Relaxed structures: RuNiSi4

One point defect at a time was put into RuNiSi4: Ni vacancy; Si-on-Ni antisite. The perfect cell has 24 atoms. Its lattice was held, and the atoms relaxed.

A neutral Ni vacancy in RuNiSi4 (P4/mmm), 24-atom cell, relaxed in PBE (VASP):
{"group": "I4/mmm", "cell": {"a": 7.773, "c": 11.335}, "sites": [["Ni", "2b", 0, 0, 0.5], ["Ni", "4c", 0, 0.5, 0], ["Ru", "8f", 0.25, 0.25, 0.25], ["Si", "16n", 0, 0.2432, 0.1144], ["Si", "16n", 0, 0.2484, 0.3818]]}

A neutral Si-on-Ni antisite in RuNiSi4 (P4/mmm), 24-atom cell, relaxed in PBE (VASP):
{"group": "I4/mmm", "cell": {"a": 7.773, "c": 11.335}, "sites": [["Ni", "2b", 0, 0, 0.5], ["Ni", "4c", 0, 0.5, 0], ["Ru", "8f", 0.25, 0.25, 0.25], ["Si", "2a", 0, 0, 0], ["Si", "16n", 0, 0.2475, 0.3817], ["Si", "16n", 0, 0.2629, 0.1248]]}
